Relaxed structures: Sr2HfZrO6

Films of Sr2HfZrO6 with (100) faces were cut to different thicknesses. Each has the bulk's composition, and bare surfaces. The in-plane lattice was held at the bulk's, and all atoms relaxed.

The (100) surface of Sr2HfZrO6 (I4/m), 5.8 Å film, relaxed in PBE (VASP):
20
Lattice="8.3644 0 0 0 5.797 0 0 0 18.1777" pbc="T T F"
O 0 1.354 6.725
O 4.182 4.428 6.686
Sr 2.078 0.002 7.285
Sr 6.286 0.002 7.285
Hf 0 2.704 8.107
Zr 4.182 3.093 8.078
O 4.182 1.003 8.227
O 2.082 2.893 8.203
O 6.283 2.893 8.203
O 0 4.761 8.234
O 4.182 3.934 9.944
O 2.1 0.006 9.975
O 6.264 0.006 9.975
O 0 1.895 9.95
Hf 4.182 0.194 10.071
Zr 0 5.603 10.1
Sr 2.104 2.897 10.892
Sr 6.261 2.897 10.892
O 4.182 1.545 11.452
O 0 4.268 11.491

The (100) surface of Sr2HfZrO6 (I4/m), 8.7 Å film, relaxed in PBE (VASP):
30
Lattice="8.3644 0 0 0 5.797 0 0 0 21.0762" pbc="T T F"
O 0 1.121 6.676
O 4.182 4.71 6.657
Sr 2.081 0.014 7.56
Sr 6.283 0.014 7.56
O 2.078 2.916 7.716
O 6.286 2.916 7.716
Zr 4.182 3.101 7.731
Hf 0 2.723 7.764
O 4.182 1.096 8.732
O 0 4.707 8.704
O 0 1.827 9.508
O 4.182 3.997 9.504
Zr 0 0 10.538
O 2.098 0 10.538
Hf 4.182 0 10.538
O 6.266 0 10.538
Sr 2.109 2.898 10.538
Sr 6.255 2.898 10.538
O 4.182 1.8 11.572
O 0 3.97 11.569
O 4.182 4.701 12.344
O 0 1.09 12.372
Zr 4.182 2.696 13.345
Hf 0 3.074 13.312
O 2.078 2.881 13.361
O 6.286 2.881 13.361
Sr 2.081 5.783 13.516
Sr 6.283 5.783 13.516
O 4.182 1.087 14.419
O 0 4.676 14.4

The (100) surface of Sr2HfZrO6 (I4/m), 11.6 Å film, relaxed in PBE (VASP):
40
Lattice="8.3644 0 0 0 5.797 0 0 0 23.9747" pbc="T T F"
O 0 1.108 6.672
O 4.182 4.718 6.656
Sr 2.08 0.012 7.526
Sr 6.284 0.012 7.526
O 2.077 2.915 7.713
O 6.287 2.915 7.713
Hf 0 2.699 7.78
Zr 4.182 3.121 7.755
O 4.182 1.102 8.71
O 0 4.694 8.689
O 0 1.809 9.518
O 4.182 4.011 9.522
Hf 4.182 0.079 10.498
Zr 0 5.714 10.507
O 2.1 0.001 10.551
O 6.265 0.001 10.551
Sr 2.097 2.896 10.607
Sr 6.267 2.896 10.607
O 4.182 1.773 11.666
O 0 4.011 11.683
O 0 1.125 12.309
O 4.182 4.684 12.292
Sr 2.085 0.003 13.368
Sr 6.28 0.003 13.368
O 2.082 2.897 13.423
O 6.282 2.897 13.423
Hf 0 2.819 13.477
Zr 4.182 2.982 13.468
O 4.182 1.09 14.456
O 0 4.685 14.453
O 0 1.797 15.265
O 4.182 4.001 15.286
Hf 4.182 0.199 16.194
Zr 0 5.574 16.22
O 2.105 5.78 16.261
O 6.26 5.78 16.261
Sr 2.102 2.887 16.449
Sr 6.263 2.887 16.449
O 4.182 1.79 17.303
O 0 3.977 17.319
